Relaxed structures: Y6ZnTe2

In Y6ZnTe2, one Te atom in 6 was replaced by S or Se. All runs used one cell of 27 atoms, in which the atoms and the lattice relaxed.

Y6ZnTe2 (P-62m), relaxed in HSE06:
{"group": "P-62m", "cell": {"a": 8.41, "c": 4.083}, "sites": [["Te", "2c", "1/3", "2/3", 0], ["Y", "3f", 0, 0.753, 0], ["Y", "3g", 0, 0.4029, 0.5], ["Zn", "1b", 0, 0, 0.5]]}

Y6ZnTe2 (P-62m), relaxed in HSE12:
{"group": "P-62m", "cell": {"a": 8.412, "c": 4.091}, "sites": [["Te", "2c", "1/3", "2/3", 0], ["Y", "3f", 0, 0.7538, 0], ["Y", "3g", 0, 0.4022, 0.5], ["Zn", "1b", 0, 0, 0.5]]}

S substituting for Te in Y6ZnTe2 (P-62m), 1 in 6, relaxed in r2SCAN:
{"group": "R3", "cell": {"a": 14.435, "c": 12.194}, "sites": [["S", "3a", 0, 0, 0.8352], ["Te", "3a", 0, 0, 0.1671], ["Te", "3a", 0, 0, 0.5007], ["Te", "9b", 0.0022, 0.6683, 0.8335], ["Y", "9b", 0.0797, 0.2464, 0.825], ["Y", "9b", 0.0798, 0.4958, 0.167], ["Y", "9b", 0.0826, 0.4996, 0.8408], ["Y", "9b", 0.1911, 0.1288, 0.9918], ["Y", "9b", 0.1929, 0.1324, 0.6704], ["Y", "9b", 0.1981, 0.7329, 0.0037], ["Zn", "9b", 0.0059, 0.3456, 0.6668]]}

S substituting for Te in Y6ZnTe2 (P-62m), 1 in 6, relaxed in PBEsol:
{"group": "R3", "cell": {"a": 14.269, "c": 11.867}, "sites": [["S", "3a", 0, 0, 0.8349], ["Te", "3a", 0, 0, 0.1674], ["Te", "3a", 0, 0, 0.4994], ["Te", "9b", 0.0019, 0.6679, 0.8335], ["Y", "9b", 0.0805, 0.2444, 0.8257], ["Y", "9b", 0.0809, 0.498, 0.1665], ["Y", "9b", 0.0832, 0.5006, 0.8408], ["Y", "9b", 0.1907, 0.13, 0.9928], ["Y", "9b", 0.1918, 0.1327, 0.6707], ["Y", "9b", 0.1975, 0.7318, 0.0027], ["Zn", "9b", 0.0048, 0.3273, 0]]}

S substituting for Te in Y6ZnTe2 (P-62m), 1 in 6, relaxed in HSE06:
{"group": "R3", "cell": {"a": 14.458, "c": 12.229}, "sites": [["S", "3a", 0, 0, 0.836], ["Te", "3a", 0, 0, 0.1683], ["Te", "3a", 0, 0, 0.5017], ["Te", "9b", 0, 0.6641, 0.5001], ["Y", "9b", 0.0793, 0.495, 0.1673], ["Y", "9b", 0.0795, 0.2469, 0.8232], ["Y", "9b", 0.0834, 0.5015, 0.8421], ["Y", "9b", 0.1896, 0.1274, 0.9894], ["Y", "9b", 0.1936, 0.1331, 0.6696], ["Y", "9b", 0.1978, 0.7329, 0.0062], ["Zn", "9b", 0.0064, 0.3488, 0.6668]]}

Se substituting for Te in Y6ZnTe2 (P-62m), 1 in 6, relaxed in r2SCAN:
{"group": "R3", "cell": {"a": 14.48, "c": 12.208}, "sites": [["Se", "3a", 0, 0, 0.5003], ["Te", "3a", 0, 0, 0.1671], ["Te", "3a", 0, 0, 0.8332], ["Te", "9b", 0.0012, 0.6675, 0.5], ["Y", "9b", 0.0807, 0.248, 0.4958], ["Y", "9b", 0.0809, 0.497, 0.8336], ["Y", "9b", 0.0825, 0.4988, 0.5038], ["Y", "9b", 0.1949, 0.1314, 0.6624], ["Y", "9b", 0.1951, 0.1328, 0.3358], ["Y", "9b", 0.1986, 0.7325, 0.6683], ["Zn", "9b", 0.0029, 0.3395, 0.3334]]}

Se substituting for Te in Y6ZnTe2 (P-62m), 1 in 6, relaxed in PBEsol:
{"group": "R3", "cell": {"a": 14.316, "c": 11.877}, "sites": [["Se", "3a", 0, 0, 0.8338], ["Te", "3a", 0, 0, 0.1668], ["Te", "3a", 0, 0, 0.4998], ["Te", "9b", 0.0011, 0.6672, 0.8334], ["Y", "9b", 0.0817, 0.2465, 0.8291], ["Y", "9b", 0.0819, 0.4989, 0.1665], ["Y", "9b", 0.0833, 0.5004, 0.8376], ["Y", "9b", 0.1943, 0.1322, 0.996], ["Y", "9b", 0.1944, 0.1333, 0.6693], ["Y", "9b", 0.1979, 0.7314, 0.0014], ["Zn", "9b", 0.0026, 0.3299, 0]]}

Se substituting for Te in Y6ZnTe2 (P-62m), 1 in 6, relaxed in HSE06:
{"group": "R3", "cell": {"a": 14.504, "c": 12.228}, "sites": [["Se", "3a", 0, 0, 0.8331], ["Te", "3a", 0, 0, 0.1668], ["Te", "3a", 0, 0, 0.5011], ["Te", "9b", 0.0015, 0.668, 0.8334], ["Y", "9b", 0.0804, 0.2483, 0.8276], ["Y", "9b", 0.0806, 0.4965, 0.1674], ["Y", "9b", 0.083, 0.5002, 0.8381], ["Y", "9b", 0.1943, 0.1308, 0.9941], ["Y", "9b", 0.1954, 0.1332, 0.6693], ["Y", "9b", 0.1987, 0.7327, 0.0031], ["Zn", "9b", 0.003, 0.3417, 0.6667]]}

Se substituting for Te in Y6ZnTe2 (P-62m), 1 in 6, relaxed in HSE12:
{"group": "R3", "cell": {"a": 14.507, "c": 12.251}, "sites": [["Se", "3a", 0, 0, 0.833], ["Te", "3a", 0, 0, 0.1666], ["Te", "3a", 0, 0, 0.5014], ["Te", "9b", 0.0016, 0.668, 0.8334], ["Y", "9b", 0.0802, 0.2486, 0.8278], ["Y", "9b", 0.0803, 0.496, 0.1675], ["Y", "9b", 0.0829, 0.4999, 0.8379], ["Y", "9b", 0.1945, 0.1305, 0.9937], ["Y", "9b", 0.1957, 0.133, 0.6695], ["Y", "9b", 0.199, 0.733, 0.0033], ["Zn", "9b", 0.0028, 0.3417, 0.6666]]}
